Relaxed structures: AgTaS3

In AgTaS3, one Ta atom in 6 was replaced by Nb or Mo. All runs used one cell of 30 atoms, in which the atoms and the lattice relaxed.

Nb substituting for Ta in AgTaS3 (Cmcm), 1 in 6, relaxed in r2SCAN:
{"group": "Amm2", "cell": {"a": 7.784, "b": 10.165, "c": 14.133}, "sites": [["Ag", "4c", 0.2491, 0, 0.6663], ["Ag", "8f", 0.249, 0.1678, 0.166], ["Nb", "2a", 0, 0, 0.4045], ["S", "2a", 0, 0, 0.7705], ["S", "2b", 0.5, 0, 0.5632], ["S", "4c", 0.1792, 0, 0.9931], ["S", "4c", 0.3213, 0, 0.3406], ["S", "4d", 0, 0.1673, 0.27], ["S", "4e", 0.5, 0.1664, 0.0631], ["S", "8f", 0.1799, 0.1674, 0.4938], ["S", "8f", 0.3208, 0.1668, 0.8401], ["Ta", "2b", 0.5, 0, 0.9293], ["Ta", "4d", 0, 0.1671, 0.9039], ["Ta", "4e", 0.5, 0.1669, 0.4296]]}

Nb substituting for Ta in AgTaS3 (Cmcm), 1 in 6, relaxed in PBEsol:
{"group": "Amm2", "cell": {"a": 7.703, "b": 9.999, "c": 13.94}, "sites": [["Ag", "4c", 0.2489, 0, 0.6662], ["Ag", "8f", 0.2487, 0.1682, 0.1659], ["Nb", "2a", 0, 0, 0.4044], ["S", "2a", 0, 0, 0.7691], ["S", "2b", 0.5, 0, 0.5648], ["S", "4c", 0.1811, 0, 0.9947], ["S", "4c", 0.3191, 0, 0.339], ["S", "4d", 0, 0.167, 0.2686], ["S", "4e", 0.5, 0.1665, 0.0647], ["S", "8f", 0.1818, 0.1671, 0.4953], ["S", "8f", 0.3188, 0.1668, 0.8386], ["Ta", "2b", 0.5, 0, 0.9293], ["Ta", "4d", 0, 0.1673, 0.904], ["Ta", "4e", 0.5, 0.1668, 0.4295]]}

Mo substituting for Ta in AgTaS3 (Cmcm), 1 in 6, relaxed in r2SCAN:
{"group": "Amm2", "cell": {"a": 7.757, "b": 10.07, "c": 14.189}, "sites": [["Ag", "4c", 0.2434, 0, 0.6643], ["Ag", "8f", 0.2461, 0.1673, 0.1645], ["Mo", "2a", 0, 0, 0.4005], ["S", "2a", 0, 0, 0.7719], ["S", "2b", 0.5, 0, 0.5646], ["S", "4c", 0.1789, 0, 0.9932], ["S", "4c", 0.32, 0, 0.3411], ["S", "4d", 0, 0.1655, 0.2712], ["S", "4e", 0.5, 0.1673, 0.063], ["S", "8f", 0.1787, 0.1632, 0.4951], ["S", "8f", 0.3207, 0.1677, 0.8404], ["Ta", "2b", 0.5, 0, 0.9291], ["Ta", "4d", 0, 0.1705, 0.9035], ["Ta", "4e", 0.5, 0.1667, 0.4307]]}

Mo substituting for Ta in AgTaS3 (Cmcm), 1 in 6, relaxed in PBEsol:
{"group": "Amm2", "cell": {"a": 7.677, "b": 9.901, "c": 14.015}, "sites": [["Ag", "4c", 0.244, 0, 0.6646], ["Ag", "8f", 0.2469, 0.1661, 0.1648], ["Mo", "2a", 0, 0, 0.4004], ["S", "2a", 0, 0, 0.7704], ["S", "2b", 0.5, 0, 0.5662], ["S", "4c", 0.1804, 0, 0.9944], ["S", "4c", 0.3177, 0, 0.3397], ["S", "4d", 0, 0.165, 0.2696], ["S", "4e", 0.5, 0.1674, 0.0644], ["S", "8f", 0.18, 0.1625, 0.4963], ["S", "8f", 0.3189, 0.1677, 0.8389], ["Ta", "2b", 0.5, 0, 0.9292], ["Ta", "4d", 0, 0.1706, 0.9035], ["Ta", "4e", 0.5, 0.1665, 0.4307]]}
